Relaxed structures: GeSi15

One point defect at a time was put into GeSi15: Si vacancy (site 3 of 8); Si vacancy (site 6 of 8). The perfect cell has 32 atoms. Its lattice was held, and the atoms relaxed.

GeSi15 (Amm2), relaxed in r2SCAN (VASP):
{"group": "Amm2", "cell": {"a": 7.717, "b": 7.711, "c": 10.895}, "sites": [["Ge", "2a", 0, 0, 0.75], ["Si", "2a", 0, 0, 0.2501], ["Si", "2b", 0.5, 0, 0.2499], ["Si", "2b", 0.5, 0, 0.7499], ["Si", "4c", 0.25, 0, 0.1251], ["Si", "4c", 0.2536, 0, 0.6236], ["Si", "4d", 0, 0.2469, 0.3769], ["Si", "4e", 0.5, 0.2496, 0.8745], ["Si", "8f", 0.2509, 0.25, 0]]}

A neutral Si vacancy (site 3 of 8) in GeSi15 (Amm2), 32-atom cell, relaxed in r2SCAN (VASP):
31
Lattice="0 -7.7112 0 7.7169 0 0 0 0 10.8949" pbc="T T T"
Si 1.957 -3.856 1.342
Si 5.762 -3.856 1.329
Si 1.934 0 1.387
Si 5.791 0 1.365
Si 3.878 -3.856 2.728
Ge 7.698 -3.856 2.733
Si 3.876 0 2.743
Si 7.709 0 2.745
Si 3.891 -5.785 4.115
Si 7.698 -5.814 4.146
Si 3.891 -1.926 4.115
Si 7.698 -1.897 4.146
Si 1.945 -5.774 5.441
Si 1.945 -1.937 5.441
Si 5.788 -5.768 5.524
Si 5.788 -1.943 5.524
Si 1.932 -3.856 6.817
Si 1.959 0 6.759
Si 5.795 -3.856 6.882
Ge 7.606 0 7.996
Si 3.865 0 8.092
Si 0.02 -3.856 8.205
Si 3.847 -3.856 8.196
Si 3.865 -5.817 9.503
Si 7.712 -5.811 9.507
Si 3.865 -1.894 9.503
Si 7.712 -1.9 9.507
Si 1.93 -5.808 10.885
Si 5.789 -5.795 10.877
Si 1.93 -1.903 10.885
Si 5.789 -1.916 10.877

A neutral Si vacancy (site 3 of 8) in GeSi15 (Amm2), 32-atom cell, relaxed in PBEsol (GPAW):
31
Lattice="0 -7.7146 0 7.7222 0 0 0 0 10.8956" pbc="T T T"
Si 1.959 -3.857 1.335
Si 5.762 -3.857 1.327
Si 1.935 0 1.389
Si 5.795 0 1.367
Si 3.889 -3.857 2.743
Ge 7.693 -3.857 2.75
Si 3.878 0 2.749
Si 7.713 0 2.751
Si 3.91 -5.797 4.136
Si 3.91 -1.918 4.136
Si 7.685 -5.828 4.171
Si 7.685 -1.886 4.171
Si 1.946 -5.783 5.443
Si 1.946 -1.931 5.443
Si 5.789 -5.86 5.606
Si 5.789 -1.855 5.606
Si 1.934 -3.857 6.817
Si 1.963 0 6.78
Si 5.798 -3.857 6.865
Ge 7.523 0 7.921
Si 3.972 0 8.008
Si 0.015 -3.857 8.203
Si 3.855 -3.857 8.197
Si 3.879 -5.839 9.48
Si 7.706 -5.828 9.489
Si 3.879 -1.876 9.48
Si 7.706 -1.886 9.489
Si 1.933 -5.824 10.865
Si 5.791 -5.799 10.874
Si 1.933 -1.89 10.865
Si 5.791 -1.915 10.874

A neutral Si vacancy (site 6 of 8) in GeSi15 (Amm2), 32-atom cell, relaxed in r2SCAN (VASP):
{"group": "Pmm2", "cell": {"a": 7.711, "b": 7.717, "c": 10.895}, "sites": [["Ge", "1a", 0, 0, 0.7475], ["Ge", "1c", 0.5, 0, 0.25], ["Si", "1a", 0, 0, 0.2568], ["Si", "1b", 0, 0.5, 0.7498], ["Si", "1c", 0.5, 0, 0.7506], ["Si", "1d", 0.5, 0.5, 0.2428], ["Si", "1d", 0.5, 0.5, 0.7521], ["Si", "2e", 0.2493, 0, 0.379], ["Si", "2e", 0.251, 0, 0.8764], ["Si", "2f", 0.2479, 0.5, 0.8762], ["Si", "2f", 0.2562, 0.5, 0.3695], ["Si", "2g", 0, 0.2457, 0.1304], ["Si", "2g", 0, 0.2554, 0.6216], ["Si", "2h", 0.5, 0.251, 0.1213], ["Si", "2h", 0.5, 0.2515, 0.6259], ["Si", "4i", 0.2462, 0.2503, 0.0021], ["Si", "4i", 0.2511, 0.2544, 0.4979]]}

A neutral Si vacancy (site 6 of 8) in GeSi15 (Amm2), 32-atom cell, relaxed in PBEsol (GPAW):
{"group": "Pmm2", "cell": {"a": 7.715, "b": 7.722, "c": 10.896}, "sites": [["Ge", "1a", 0, 0, 0.7475], ["Ge", "1c", 0.5, 0, 0.25], ["Si", "1a", 0, 0, 0.2539], ["Si", "1b", 0, 0.5, 0.7499], ["Si", "1c", 0.5, 0, 0.7505], ["Si", "1d", 0.5, 0.5, 0.246], ["Si", "1d", 0.5, 0.5, 0.7521], ["Si", "2e", 0.2476, 0, 0.3788], ["Si", "2e", 0.2492, 0, 0.8791], ["Si", "2f", 0.2392, 0.5, 0.3595], ["Si", "2f", 0.2478, 0.5, 0.8766], ["Si", "2g", 0, 0.2558, 0.6211], ["Si", "2g", 0, 0.2614, 0.1402], ["Si", "2h", 0.5, 0.2527, 0.1216], ["Si", "2h", 0.5, 0.2538, 0.6234], ["Si", "4i", 0.2434, 0.2526, 0.0049], ["Si", "4i", 0.2488, 0.2574, 0.4951]]}
